Relaxed structures: Sr2Ag4SnGe3

One point defect at a time was put into Sr2Ag4SnGe3: Ge vacancy (5-fold site); Ag vacancy (site 2 of 3); Ge-on-Ag antisite (site 3 of 3). The perfect cell has 30 atoms. Its lattice was held, and the atoms relaxed.

Sr2Ag4SnGe3 (P-4m2), relaxed in r2SCAN:
{"group": "P-4m2", "cell": {"a": 4.45, "c": 11.403}, "sites": [["Ag", "1a", 0, 0, 0], ["Ag", "1b", 0.5, 0.5, 0], ["Ag", "2g", 0, 0.5, 0.3536], ["Ge", "1d", 0, 0, 0.5], ["Ge", "2g", 0, 0.5, 0.1293], ["Sn", "1c", 0.5, 0.5, 0.5], ["Sr", "2g", 0, 0.5, 0.7632]]}

Sr2Ag4SnGe3 (P-4m2), relaxed in PBEsol:
{"group": "P-4m2", "cell": {"a": 4.409, "c": 11.275}, "sites": [["Ag", "1a", 0, 0, 0], ["Ag", "1b", 0.5, 0.5, 0], ["Ag", "2g", 0, 0.5, 0.3533], ["Ge", "1d", 0, 0, 0.5], ["Ge", "2g", 0, 0.5, 0.1287], ["Sn", "1c", 0.5, 0.5, 0.5], ["Sr", "2g", 0, 0.5, 0.7632]]}

Sr2Ag4SnGe3 (P-4m2), relaxed in r2SCAN+D3(BJ):
{"group": "P-4m2", "cell": {"a": 4.413, "c": 11.353}, "sites": [["Ag", "1a", 0, 0, 0], ["Ag", "1b", 0.5, 0.5, 0], ["Ag", "2g", 0, 0.5, 0.3532], ["Ge", "1d", 0, 0, 0.5], ["Ge", "2g", 0, 0.5, 0.1296], ["Sn", "1c", 0.5, 0.5, 0.5], ["Sr", "2g", 0, 0.5, 0.7627]]}

A neutral Ge vacancy (5-fold site) in Sr2Ag4SnGe3 (P-4m2), 30-atom cell, relaxed in r2SCAN:
29
Lattice="4.4499 4.4499 0 -8.8998 4.4499 0 0 0 11.403" pbc="T T T"
Ge -6.655 4.437 1.368
Ge 2.225 4.45 1.425
Ge -2.245 4.463 1.368
Sr 0 2.225 2.575
Sr -4.436 6.67 2.681
Sr -0.014 6.68 2.681
Ag -2.247 4.389 3.939
Ag -6.652 4.51 3.939
Ag 2.225 4.45 4.028
Ge 0.02 0.023 5.592
Ge -4.45 4.45 5.565
Ge -0.02 4.427 5.592
Sn -2.225 6.675 5.567
Sn 1.856 2.184 5.794
Sn -1.856 2.266 5.794
Ag -4.346 2.21 7.158
Ag -4.554 6.689 7.158
Sr -6.673 4.412 8.534
Sr -2.227 4.488 8.534
Sr 2.225 4.45 8.568
Ge -4.461 2.247 9.744
Ge -4.439 6.653 9.744
Ag 0 2.225 9.906
Ag -4.45 4.45 11.258
Ag -2.225 6.675 11.255
Ag -2.37 2.225 11.385
Ag -0.003 4.597 11.385
Ag -6.53 6.675 11.385
Ag -4.447 8.753 11.385

A neutral Ge vacancy (5-fold site) in Sr2Ag4SnGe3 (P-4m2), 30-atom cell, relaxed in PBEsol:
29
Lattice="4.4088 4.4088 0 -8.8175 4.4088 0 0 0 11.2753" pbc="T T T"
Ge -6.598 4.399 1.357
Ge -2.22 4.418 1.357
Ge 2.204 4.409 1.391
Sr 0 2.204 2.549
Sr -4.422 2.212 2.633
Sr -4.395 6.605 2.633
Ag -2.22 4.343 3.908
Ag -6.597 4.475 3.908
Ag 2.204 4.409 3.962
Ge -4.409 4.409 5.516
Ge 0.005 4.433 5.513
Sn -2.204 6.613 5.515
Ge -4.414 8.794 5.513
Sn -1.834 2.234 5.747
Sn 1.834 2.175 5.747
Ag -4.306 2.198 7.103
Ag -4.511 6.619 7.103
Sr -6.613 4.366 8.448
Sr -2.205 4.451 8.448
Sr 2.204 4.409 8.491
Ge -4.417 2.225 9.666
Ag 0 2.204 9.687
Ge -4.401 6.592 9.666
Ag -4.409 4.409 11.149
Ag -2.204 6.613 11.148
Ag -2.302 2.204 11.24
Ag -0.003 4.511 11.24
Ag -6.515 6.614 11.24
Ag -4.406 8.715 11.24

A neutral Ag vacancy (site 2 of 3) in Sr2Ag4SnGe3 (P-4m2), 30-atom cell, relaxed in r2SCAN:
{"group": "C222", "cell": {"a": 6.293, "b": 18.879, "c": 11.403}, "sites": [["Ag", "2a", 0, 0, 0], ["Ag", "4g", 0, 0.1699, 0], ["Ag", "4g", 0, 0.333, 0], ["Ag", "4k", 0.25, 0.25, 0.357], ["Ag", "8l", 0.2495, 0.4176, 0.6519], ["Ge", "2d", 0, 0, 0.5], ["Ge", "4h", 0, 0.3349, 0.5], ["Ge", "4k", 0.25, 0.25, 0.1319], ["Ge", "8l", 0.2492, 0.0836, 0.8782], ["Sn", "2c", 0, 0.5, 0.5], ["Sn", "4h", 0, 0.1639, 0.5], ["Sr", "4k", 0.25, 0.25, 0.761], ["Sr", "8l", 0.247, 0.4175, 0.2301]]}

A neutral Ag vacancy (site 2 of 3) in Sr2Ag4SnGe3 (P-4m2), 30-atom cell, relaxed in PBEsol:
{"group": "C222", "cell": {"a": 6.235, "b": 18.705, "c": 11.275}, "sites": [["Ag", "2a", 0, 0, 0], ["Ag", "4g", 0, 0.169, 0], ["Ag", "4g", 0, 0.332, 0], ["Ag", "4k", 0.25, 0.25, 0.3568], ["Ag", "8l", 0.2488, 0.4175, 0.6526], ["Ge", "2d", 0, 0, 0.5], ["Ge", "4h", 0, 0.3348, 0.5], ["Ge", "4k", 0.25, 0.25, 0.1313], ["Ge", "8l", 0.2453, 0.4178, 0.8802], ["Sn", "2c", 0, 0.5, 0.5], ["Sn", "4h", 0, 0.1639, 0.5], ["Sr", "4k", 0.25, 0.25, 0.7615], ["Sr", "8l", 0.249, 0.4172, 0.2312]]}

A neutral Ge-on-Ag antisite (site 3 of 3) in Sr2Ag4SnGe3 (P-4m2), 30-atom cell, relaxed in r2SCAN:
30
Lattice="4.4499 4.4499 0 -8.8998 4.4499 0 0 0 11.403" pbc="T T T"
Ag -2.244 2.204 -0.001
Ag 2.244 2.246 -0.001
Ag 0.02 4.472 0.001
Ag -4.47 8.878 0.001
Ge -2.217 4.442 1.448
Ge -6.683 4.458 1.448
Ge 2.225 4.45 1.503
Sr -4.464 2.247 2.66
Sr 0 2.225 2.72
Sr -4.436 6.653 2.66
Ag -6.678 4.436 4.012
Ag -2.221 4.464 4.012
Ag 2.225 4.45 4.083
Sn -2.225 2.263 5.694
Ge -4.45 4.45 5.74
Ge -0.035 4.422 5.744
Ge -8.865 4.478 5.744
Sn -6.674 6.637 5.694
Sn -2.225 6.675 5.708
Ge 0 2.225 7.397
Ag -4.461 6.689 7.371
Ag 0.011 6.661 7.371
Sr -6.663 4.437 8.704
Sr 2.225 4.45 8.685
Sr -2.237 4.463 8.704
Ge -4.454 2.232 9.925
Ge 0 2.225 9.924
Ge -4.445 6.668 9.925
Ag -4.45 4.45 11.382
Ag -2.225 6.675 11.384

A neutral Ge-on-Ag antisite (site 3 of 3) in Sr2Ag4SnGe3 (P-4m2), 30-atom cell, relaxed in PBEsol:
30
Lattice="4.4088 4.4088 0 -8.8175 4.4088 0 0 0 11.2753" pbc="T T T"
Ag -2.225 2.186 0
Ag 0.018 4.432 0.001
Ag -6.593 6.632 0
Ag -4.427 8.794 0.001
Ge -6.62 4.416 1.427
Ge -2.197 4.402 1.427
Ge 2.204 4.409 1.476
Sr -4.423 2.225 2.635
Sr -4.395 6.593 2.635
Sr 0 2.204 2.686
Ag -6.618 4.396 3.967
Ag -2.2 4.421 3.967
Ag 2.204 4.409 4.026
Sn -2.208 2.236 5.627
Sn -6.609 6.582 5.627
Sn -2.204 6.613 5.646
Ge -8.791 4.418 5.665
Ge -4.409 4.409 5.668
Ge -0.027 4.399 5.665
Ge 0 2.204 7.321
Ag -4.42 6.623 7.293
Ag 0.011 6.604 7.293
Sr -6.605 4.397 8.604
Sr -2.213 4.421 8.604
Sr 2.204 4.409 8.586
Ge -4.415 2.213 9.821
Ge 0 2.204 9.848
Ge -4.403 6.605 9.821
Ag -4.409 4.409 11.259
Ag -2.204 6.613 11.259

A neutral Ge-on-Ag antisite (site 3 of 3) in Sr2Ag4SnGe3 (P-4m2), 30-atom cell, relaxed in r2SCAN+D3(BJ):
30
Lattice="4.4125 4.4125 0 -8.8251 4.4125 0 0 0 11.3531" pbc="T T T"
Ag 0.02 4.432 -0.001
Ag 4.393 4.393 -0.001
Ge -6.628 4.421 1.449
Ge -2.197 4.404 1.449
Ge 2.206 4.413 1.501
Sr -4.426 2.228 2.655
Sr 0 2.206 2.713
Sr -4.399 6.597 2.655
Ag -6.625 4.4 3.993
Ag -2.2 4.425 3.993
Ag 2.206 4.413 4.058
Sn -2.207 2.241 5.67
Ge -8.795 4.436 5.718
Ge -4.413 4.413 5.713
Ge -0.03 4.389 5.718
Sn -6.618 6.584 5.67
Sn -2.206 6.619 5.682
Ag -4.423 6.631 7.342
Ag 0.01 6.607 7.342
Ge 0 2.206 7.368
Sr 2.206 4.413 8.64
Sr -6.608 4.399 8.66
Sr -2.217 4.426 8.66
Ge -4.419 2.214 9.877
Ge 0 2.206 9.873
Ge -4.407 6.611 9.877
Ag -4.413 4.413 11.335
Ag -2.206 6.619 11.338
Ag -2.223 2.186 11.351
Ag 2.223 2.227 11.351
